Relaxed structures: Hf2N

In Hf2N, a fraction x of the Hf atoms was replaced by Zr. Every composition used one cell of 12 atoms with 8 of these sites, and the atoms and the lattice relaxed.

Hf2N (P-3m1), relaxed in r2SCAN (our DFT code):
{"group": "P-3m1", "cell": {"a": 3.226, "c": 5.161}, "sites": [["Hf", "2d", "1/3", "2/3", 0.7525], ["N", "1a", 0, 0, 0]]}

Hf2N (P-3m1), relaxed in PBEsol (our DFT code):
{"group": "P-3m1", "cell": {"a": 3.206, "c": 5.129}, "sites": [["Hf", "2d", "1/3", "2/3", 0.246], ["N", "1a", 0, 0, 0]]}

Hf2N (P-3m1), relaxed in OFR2 (VASP):
{"group": "P-3m1", "cell": {"a": 3.204, "c": 5.133}, "sites": [["Hf", "2d", "1/3", "2/3", 0.2473], ["N", "1a", 0, 0, 0]]}

Hf2N (P-3m1), relaxed in HSE06 (our DFT code):
{"group": "P-3m1", "cell": {"a": 3.233, "c": 5.16}, "sites": [["Hf", "2d", "1/3", "2/3", 0.2463], ["N", "1a", 0, 0, 0]]}

Hf5Zr3N4 (Cm), relaxed in PBEsol (our DFT code):
{"group": "Cm", "cell": {"a": 11.168, "b": 6.448, "c": 5.161, "beta": 90.03}, "sites": [["Hf", "2a", 0.3328, 0, 0.755], ["Hf", "4b", 0.0837, 0.2494, 0.7622], ["Hf", "4b", 0.4163, 0.2502, 0.2392], ["N", "2a", 0.4984, 0, 0.9982], ["N", "2a", 0.4999, 0.5, 0.0011], ["N", "4b", 0.2508, 0.2476, 0.9984], ["Zr", "2a", 0.1669, 0, 0.2537], ["Zr", "2a", 0.167, 0.5, 0.2444], ["Zr", "2a", 0.3332, 0.5, 0.748]]}

HfZrN (P2/m), relaxed in PBEsol (our DFT code):
{"group": "P2/m", "cell": {"a": 5.172, "b": 3.23, "c": 5.594, "beta": 90.05}, "sites": [["Hf", "2m", 0.236, 0, 0.3323], ["N", "1a", 0, 0, 0], ["N", "1f", 0, 0.5, 0.5], ["Zr", "2n", 0.2496, 0.5, 0.834]]}

HfZrN (P2/m), relaxed in OFR2 (VASP):
{"group": "P2/m", "cell": {"a": 5.186, "b": 3.236, "c": 5.598, "beta": 90.05}, "sites": [["Hf", "2m", 0.2355, 0, 0.6685], ["N", "1a", 0, 0, 0], ["N", "1f", 0, 0.5, 0.5], ["Zr", "2n", 0.2528, 0.5, 0.1664]]}

HfZrN (P2/m), relaxed in HSE06 (our DFT code):
{"group": "P2/m", "cell": {"a": 5.202, "b": 3.257, "c": 5.631, "beta": 90.42}, "sites": [["Hf", "2m", 0.2356, 0, 0.6709], ["N", "1a", 0, 0, 0], ["N", "1f", 0, 0.5, 0.5], ["Zr", "2n", 0.2493, 0.5, 0.1659]]}

HfZr7N4 (P3m1), relaxed in PBEsol (our DFT code):
{"group": "P3m1", "cell": {"a": 6.5, "c": 5.203}, "sites": [["Hf", "1b", "1/3", "2/3", 0.7648], ["N", "1a", 0, 0, 0.0011], ["N", "3d", 0.0036, 0.5018, 0.9982], ["Zr", "1c", "2/3", "1/3", 0.2339], ["Zr", "3d", 0.1666, 0.3333, 0.2434], ["Zr", "3d", 0.3327, 0.1663, 0.7585]]}

Zr2N (P-3m1), relaxed in OFR2 (VASP):
{"group": "P-3m1", "cell": {"a": 3.269, "c": 5.233}, "sites": [["N", "1a", 0, 0, 0], ["Zr", "2d", "1/3", "2/3", 0.2414]]}

Zr2N (P-3m1), relaxed in HSE06 (our DFT code):
{"group": "P-3m1", "cell": {"a": 3.287, "c": 5.222}, "sites": [["N", "1a", 0, 0, 0], ["Zr", "2d", "1/3", "2/3", 0.7627]]}
